Relaxed structures: Cd3S2Se

In Cd3S2Se, one Se atom in 5 was replaced by P or Br. All runs used one cell of 30 atoms, in which the atoms and the lattice relaxed.

Cd3S2Se (I-4m2), relaxed in r2SCAN:
{"group": "I-4m2", "cell": {"a": 4.218, "c": 17.87}, "sites": [["Cd", "2a", 0, 0, 0], ["Cd", "4e", 0, 0, 0.3388], ["S", "4f", 0, 0.5, 0.0805], ["Se", "2d", 0, 0.5, 0.75]]}

Cd3S2Se (I-4m2), relaxed in r2SCAN+D3(BJ):
{"group": "I-4m2", "cell": {"a": 4.196, "c": 17.774}, "sites": [["Cd", "2a", 0, 0, 0], ["Cd", "4e", 0, 0, 0.3389], ["S", "4f", 0, 0.5, 0.0805], ["Se", "2d", 0, 0.5, 0.75]]}

P substituting for Se in Cd3S2Se (I-4m2), 1 in 5, spin-polarized, relaxed in r2SCAN:
{"group": "I-4", "cell": {"a": 9.35, "c": 18.048}, "sites": [["Cd", "2a", 0, 0, 0], ["Cd", "4e", 0, 0, 0.3383], ["Cd", "8g", 0.0945, 0.312, 0.163], ["Cd", "8g", 0.0991, 0.2988, 0.8388], ["Cd", "8g", 0.1006, 0.2995, 0.4999], ["P", "2c", 0, 0.5, 0.25], ["S", "4f", 0, 0.5, 0.5808], ["S", "8g", 0.0989, 0.8, 0.0807], ["S", "8g", 0.1, 0.8, 0.4192], ["Se", "8g", 0.1043, 0.8008, 0.7507]]}

P substituting for Se in Cd3S2Se (I-4m2), 1 in 5, spin-polarized, relaxed in PBE:
{"group": "I-4", "cell": {"a": 9.437, "c": 18.189}, "sites": [["Cd", "2c", 0, 0.5, 0.25], ["Cd", "4f", 0, 0.5, 0.5888], ["Cd", "8g", 0.0943, 0.8123, 0.4136], ["Cd", "8g", 0.0995, 0.7991, 0.089], ["Cd", "8g", 0.1008, 0.7994, 0.7498], ["P", "2b", 0, 0, 0.5], ["S", "4e", 0, 0, 0.1694], ["S", "8g", 0.0988, 0.3, 0.3308], ["S", "8g", 0.1001, 0.2996, 0.6692], ["Se", "8g", 0.1035, 0.3008, 0.0006]]}

P substituting for Se in Cd3S2Se (I-4m2), 1 in 5, spin-polarized, relaxed in r2SCAN+D3(BJ):
{"group": "I-4", "cell": {"a": 9.297, "c": 17.97}, "sites": [["Cd", "2a", 0, 0, 0], ["Cd", "4e", 0, 0, 0.3383], ["Cd", "8g", 0.0945, 0.3122, 0.163], ["Cd", "8g", 0.0991, 0.2987, 0.8388], ["Cd", "8g", 0.1005, 0.2996, 0.4998], ["P", "2c", 0, 0.5, 0.25], ["S", "4f", 0, 0.5, 0.5807], ["S", "8g", 0.0988, 0.8, 0.0807], ["S", "8g", 0.1001, 0.8001, 0.4192], ["Se", "8g", 0.1045, 0.8008, 0.7508]]}

Br substituting for Se in Cd3S2Se (I-4m2), 1 in 5, relaxed in r2SCAN:
{"group": "I-4", "cell": {"a": 9.474, "c": 18.054}, "sites": [["Br", "2c", 0, 0.5, 0.25], ["Cd", "2a", 0, 0, 0], ["Cd", "4e", 0, 0, 0.3381], ["Cd", "8g", 0.0975, 0.2998, 0.8383], ["Cd", "8g", 0.0985, 0.3004, 0.5012], ["Cd", "8g", 0.1068, 0.2844, 0.153], ["S", "4f", 0, 0.5, 0.5813], ["S", "8g", 0.0981, 0.8013, 0.4197], ["S", "8g", 0.1032, 0.8001, 0.0796], ["Se", "8g", 0.1025, 0.8002, 0.7494]]}

Br substituting for Se in Cd3S2Se (I-4m2), 1 in 5, relaxed in PBE:
{"group": "I-4", "cell": {"a": 9.56, "c": 18.225}, "sites": [["Br", "2c", 0, 0.5, 0.25], ["Cd", "2a", 0, 0, 0], ["Cd", "4e", 0, 0, 0.3381], ["Cd", "8g", 0.0978, 0.2997, 0.8384], ["Cd", "8g", 0.0982, 0.3007, 0.5009], ["Cd", "8g", 0.1075, 0.2838, 0.1529], ["S", "4f", 0, 0.5, 0.5812], ["S", "8g", 0.0986, 0.8016, 0.4199], ["S", "8g", 0.1027, 0.8001, 0.0796], ["Se", "8g", 0.1019, 0.8001, 0.7494]]}

Br substituting for Se in Cd3S2Se (I-4m2), 1 in 5, relaxed in r2SCAN+D3(BJ):
{"group": "I-4", "cell": {"a": 9.424, "c": 17.957}, "sites": [["Br", "2c", 0, 0.5, 0.25], ["Cd", "2a", 0, 0, 0], ["Cd", "4e", 0, 0, 0.3381], ["Cd", "8g", 0.097, 0.2996, 0.8382], ["Cd", "8g", 0.0987, 0.3002, 0.5014], ["Cd", "8g", 0.1062, 0.285, 0.153], ["S", "4f", 0, 0.5, 0.5813], ["S", "8g", 0.0977, 0.8012, 0.4197], ["S", "8g", 0.1036, 0.8002, 0.0796], ["Se", "8g", 0.103, 0.8003, 0.7493]]}
